Relaxed structures: Sc8C5

In Sc8C5, one Sc atom in 16 (site 2 of 3) was replaced by Zr or Hf. All runs used one cell of 26 atoms, in which the atoms and the lattice relaxed.

Sc8C5 (C2/m), relaxed in r2SCAN+SOC:
{"group": "C2/m", "cell": {"a": 11.129, "b": 6.61, "c": 7.954, "beta": 133.66}, "sites": [["C", "2a", 0, 0, 0], ["C", "4h", 0, 0.255, 0.5], ["C", "4i", 0.2272, 0.5, 0.9976], ["Sc", "4i", 0.0179, 0, 0.3183], ["Sc", "4i", 0.029, 0.5, 0.3377], ["Sc", "8j", 0.2196, 0.2363, 0.1656]]}

Sc8C5 (C2/m), relaxed in HSE06:
{"group": "C2/m", "cell": {"a": 11.124, "b": 6.598, "c": 7.95, "beta": 133.72}, "sites": [["C", "2a", 0, 0, 0], ["C", "4h", 0, 0.255, 0.5], ["C", "4i", 0.2267, 0.5, 0.9971], ["Sc", "4i", 0.0188, 0, 0.319], ["Sc", "4i", 0.0285, 0.5, 0.338], ["Sc", "8j", 0.2197, 0.2368, 0.1656]]}

Zr substituting for Sc (site 2 of 3) in Sc8C5 (C2/m), 1 in 16, relaxed in r2SCAN:
26
Lattice="0 -6.6026 0 -0.0835 3.3013 -5.7515 11.1254 0 -0.0165" pbc="T T T"
C 8.023 -3.301 -5.755
C -0.076 -3.301 -5.745
C 5.465 0 -5.749
C 8.481 0 -5.722
Sc 1.445 -1.752 -4.834
Sc 7.015 -1.56 -4.787
Sc 7.015 1.56 -4.787
Sc 1.445 1.752 -4.834
Sc 3.976 -3.301 -3.852
Sc 9.503 -3.301 -3.91
Sc 3.944 0 -3.94
Sc 9.52 0 -3.807
C 2.709 -4.896 -2.891
C 2.709 -1.707 -2.891
C 8.302 -1.62 -2.867
C 8.302 1.62 -2.867
Zr 1.522 -3.301 -1.963
Sc 7.091 0 -1.933
Sc 7.108 -3.301 -1.826
Sc 1.53 0 -1.824
Sc 4.06 -4.87 -0.977
Sc 4.06 -1.733 -0.977
Sc 9.592 -5.03 -0.949
Sc 9.592 -1.573 -0.949
C 2.542 -3.301 -0.076
C 3.023 0 -0.011

Zr substituting for Sc (site 2 of 3) in Sc8C5 (C2/m), 1 in 16, relaxed in PBEsol:
26
Lattice="0 -6.5496 0 -0.0909 3.2748 -5.7019 11.0009 0 -0.0003" pbc="T T T"
C -0.086 -3.275 -5.696
C 7.937 -3.275 -5.694
C 5.401 0 -5.693
C 8.37 0 -5.668
Sc 1.424 -1.74 -4.785
Sc 1.424 1.74 -4.785
Sc 6.928 -1.545 -4.736
Sc 6.928 1.545 -4.736
Sc 9.391 -3.275 -3.872
Sc 3.886 0 -3.903
Sc 3.933 -3.275 -3.815
Sc 9.418 0 -3.77
C 2.676 -4.859 -2.859
C 2.676 -1.69 -2.859
C 8.205 -1.607 -2.835
C 8.205 1.607 -2.835
Zr 1.491 -3.275 -1.935
Sc 7.001 0 -1.903
Sc 7.024 -3.275 -1.796
Sc 1.511 0 -1.8
Sc 4.011 -4.827 -0.962
Sc 4.011 -1.722 -0.962
Sc 9.485 -4.994 -0.933
Sc 9.485 -1.555 -0.933
C 2.53 -3.275 -0.06
C 2.976 0 -0.007

Zr substituting for Sc (site 2 of 3) in Sc8C5 (C2/m), 1 in 16, relaxed in r2SCAN+SOC:
26
Lattice="0 -6.6032 0 -0.0806 3.3016 -5.7517 11.1236 0 -0.022" pbc="T T T"
C 8.025 -3.302 -5.759
C 5.466 0 -5.751
C -0.07 -3.302 -5.742
C 8.483 0 -5.727
Sc 1.447 -1.752 -4.836
Sc 7.017 -1.56 -4.791
Sc 7.017 1.56 -4.791
Sc 1.447 1.752 -4.836
Sc 3.977 -3.302 -3.854
Sc 9.504 -3.302 -3.914
Sc 3.945 0 -3.942
Sc 9.52 0 -3.812
C 2.71 -4.897 -2.893
C 2.71 -1.707 -2.893
C 8.302 -1.62 -2.872
C 8.302 1.62 -2.872
Zr 1.523 -3.302 -1.966
Sc 7.092 0 -1.938
Sc 7.107 -3.302 -1.83
Sc 1.53 0 -1.825
Sc 9.591 -5.031 -0.954
Sc 4.06 -4.87 -0.978
Sc 4.06 -1.733 -0.978
Sc 9.591 -1.572 -0.954
C 2.541 -3.302 -0.078
C 3.023 0 -0.013

Zr substituting for Sc (site 2 of 3) in Sc8C5 (C2/m), 1 in 16, relaxed in HSE06:
26
Lattice="0 -6.59 0 -0.0758 3.295 -5.7428 11.1147 0 -0.0311" pbc="T T T"
C 8.021 -3.295 -5.755
C -0.066 -3.295 -5.732
C 5.466 0 -5.743
C 8.483 0 -5.719
Sc 1.452 -1.748 -4.835
Sc 7.018 -1.559 -4.787
Sc 7.018 1.559 -4.787
Sc 1.452 1.748 -4.835
Sc 3.97 -3.295 -3.854
Sc 9.504 -3.295 -3.908
Sc 3.953 0 -3.938
Sc 9.51 0 -3.806
C 2.71 -4.885 -2.895
C 2.71 -1.705 -2.895
C 8.296 -1.617 -2.87
C 8.296 1.617 -2.87
Zr 1.531 -3.295 -1.97
Sc 7.094 0 -1.94
Sc 7.1 -3.295 -1.834
Sc 1.523 0 -1.83
Sc 9.582 -5.018 -0.955
Sc 4.056 -4.863 -0.985
Sc 4.056 -1.727 -0.985
Sc 9.582 -1.572 -0.955
C 2.535 -3.295 -0.089
C 3.02 0 -0.017

Hf substituting for Sc (site 2 of 3) in Sc8C5 (C2/m), 1 in 16, relaxed in r2SCAN:
26
Lattice="0 -6.5987 0 -0.0864 3.2994 -5.7477 11.1126 0 -0.0107" pbc="T T T"
C -0.08 -3.299 -5.744
C 8.014 -3.299 -5.747
C 5.451 0 -5.737
C 8.47 0 -5.715
Sc 1.433 -1.75 -4.829
Sc 7.007 -1.56 -4.779
Sc 7.007 1.56 -4.779
Sc 1.433 1.75 -4.829
Sc 9.499 -3.299 -3.9
Sc 3.93 0 -3.936
Sc 3.968 -3.299 -3.849
Sc 9.508 0 -3.802
C 2.696 -4.886 -2.883
C 2.696 -1.712 -2.883
C 8.296 -1.62 -2.861
C 8.296 1.62 -2.861
Hf 1.539 -3.299 -1.962
Sc 7.085 0 -1.926
Sc 7.1 -3.299 -1.82
Sc 1.52 0 -1.823
Sc 4.053 -4.867 -0.976
Sc 4.053 -1.732 -0.976
Sc 9.589 -5.024 -0.947
Sc 9.589 -1.575 -0.947
C 2.529 -3.299 -0.081
C 3.018 0 -0.01

Hf substituting for Sc (site 2 of 3) in Sc8C5 (C2/m), 1 in 16, relaxed in PBEsol:
26
Lattice="0 -6.5457 0 -0.0917 3.2728 -5.6982 10.9911 0 0.0014" pbc="T T T"
C 7.934 -3.273 -5.688
C 5.39 0 -5.687
C 8.361 0 -5.662
Sc 1.414 -1.739 -4.781
Sc 1.414 1.739 -4.781
Sc 6.923 -1.545 -4.73
Sc 6.923 1.545 -4.73
Sc 9.391 -3.273 -3.864
Sc 3.876 0 -3.901
Sc 3.927 -3.273 -3.813
Sc 9.409 0 -3.766
C 2.666 -4.851 -2.853
C 2.666 -1.695 -2.853
C 8.201 -1.606 -2.831
C 8.201 1.606 -2.831
Hf 1.506 -3.273 -1.935
Sc 6.998 0 -1.898
Sc 7.019 -3.273 -1.793
Sc 1.503 0 -1.799
Sc 4.006 -4.825 -0.962
Sc 4.006 -1.72 -0.962
Sc 9.485 -4.987 -0.933
Sc 9.485 -1.558 -0.933
C 2.518 -3.273 -0.064
C 0.002 0 0
C 2.971 0 -0.007

Hf substituting for Sc (site 2 of 3) in Sc8C5 (C2/m), 1 in 16, relaxed in r2SCAN+SOC:
26
Lattice="0 -6.5979 0 -0.0827 3.299 -5.748 11.1079 0 -0.0178" pbc="T T T"
C 8.014 -3.299 -5.753
C -0.076 -3.299 -5.74
C 5.453 0 -5.74
C 8.472 0 -5.721
Sc 1.435 -1.75 -4.832
Sc 7.007 -1.56 -4.785
Sc 7.007 1.56 -4.785
Sc 1.435 1.75 -4.832
Sc 3.969 -3.299 -3.851
Sc 9.499 -3.299 -3.905
Sc 3.932 0 -3.937
Sc 9.505 0 -3.807
C 2.696 -4.886 -2.885
C 2.696 -1.712 -2.885
C 8.294 -1.62 -2.867
C 8.294 1.62 -2.867
Hf 1.539 -3.299 -1.966
Sc 7.083 0 -1.933
Sc 7.097 -3.299 -1.826
Sc 1.519 0 -1.824
Sc 9.586 -5.024 -0.953
Sc 4.052 -4.867 -0.977
Sc 4.052 -1.731 -0.977
Sc 9.586 -1.574 -0.953
C 2.527 -3.299 -0.084
C 3.018 0 -0.012

Hf substituting for Sc (site 2 of 3) in Sc8C5 (C2/m), 1 in 16, relaxed in HSE06:
26
Lattice="0 -6.5876 0 -0.0796 3.2938 -5.7414 11.1034 0 -0.0236" pbc="T T T"
C 8.011 -3.294 -5.751
C -0.072 -3.294 -5.732
C 5.454 0 -5.735
C 8.472 0 -5.716
Sc 1.441 -1.746 -4.829
Sc 7.009 -1.559 -4.783
Sc 7.009 1.559 -4.783
Sc 1.441 1.746 -4.829
Sc 9.498 -3.294 -3.901
Sc 3.942 0 -3.933
Sc 3.962 -3.294 -3.85
Sc 9.497 0 -3.804
C 2.7 -4.88 -2.886
C 2.7 -1.708 -2.886
C 8.29 -1.617 -2.867
C 8.29 1.617 -2.867
Hf 1.54 -3.294 -1.967
Sc 7.087 0 -1.935
Sc 7.092 -3.294 -1.831
Sc 1.515 0 -1.827
Sc 9.578 -5.014 -0.954
Sc 4.049 -4.862 -0.98
Sc 4.049 -1.726 -0.98
Sc 9.578 -1.573 -0.954
C 2.526 -3.294 -0.085
C 3.017 0 -0.012
